Rh3In4 (R-3m)

The starting structure is a calculated one from the Alexandria database (agm005534353).

The geometry is from r2SCAN (our DFT code, 500 eV cutoff) under symmetry constraints. Single-point runs followed with the hybrid HSE06 (our DFT code). Values from PBEsol (our DFT code) follow a separate relaxation.

Computing times, on virtual CPUs of a shared AMD EPYC server
Method | k-points | One run
r2SCAN (our DFT code) | 9×9×9 | 80 s on 1 CPU
r2SCAN (GPAW) | 9×9×9 | not given
PBEsol (our DFT code) | 9×9×9 | 41 s on 1 CPU
OFR2 (VASP) | 9×9×9 | not given
rSCAN (VASP) | 9×9×9 | not given
HISS (our DFT code) | 7×7×7 | 52 s on 6 CPUs
HSE06 (our DFT code) | 7×7×7 | 57 s on 6 CPUs
One run is the wall time to compute the 7-atom cell from scratch, at fixed geometry with those k-points, plus any analysis of its bands, orbitals and charges, which differs between methods.

The resistivity is only the part that phonons cause in a perfect, ordered crystal, by the Boltzmann equation with harmonic phonons and no thermal expansion. In tests, half of 74 compounds measured 1.1 to 2 times r2SCAN's value, or 1.2 to 2.1 times PBEsol's, in part from their defects. A quarter measured more, carbides often several times as much, and a few about a third less than was computed. The mean over directions is the inverse of the mean conductivity, and is near a polycrystal's value. HSE06 tends to make a metal's bands too wide and its moments too large, so a GGA is often nearer to measurement. The density of states is a broadened average over interpolated bands, and can be 20% or more from the value at the Fermi level itself.

{"space_group": "R-3m (No. 166, hexagonal axes)", "abc_angstrom": [4.503, 4.503, 21.886], "angles": [90, 90, 120], "sites": [["Rh", "3a", 0, 0, 0], ["Rh", "6c", 0, 0, 0.2535], ["In", "6c", 0, 0, 0.1287], ["In", "6c", 0, 0, 0.3795]]}

At 0 K, PBEsol finds no imaginary vibration in a supercell of 448 atoms.

Formation energy (eV/atom): r2SCAN gives −0.490, PBEsol gives −0.399
Volume per atom (Å³): r2SCAN gives 18.30, PBEsol gives 18.02
Resistivity from phonons at 300 K (mean over directions), in μΩ cm: PBEsol gives 11.6
Bulk modulus (GPa): PBEsol gives 141
Density of states at E_F (states/eV per atom): r2SCAN gives 0.48, HSE06 gives 0.39, PBEsol gives 0.50
Shear modulus (GPa): PBEsol gives 55

It has no band gap in r2SCAN. It has none in HISS or HSE06 either.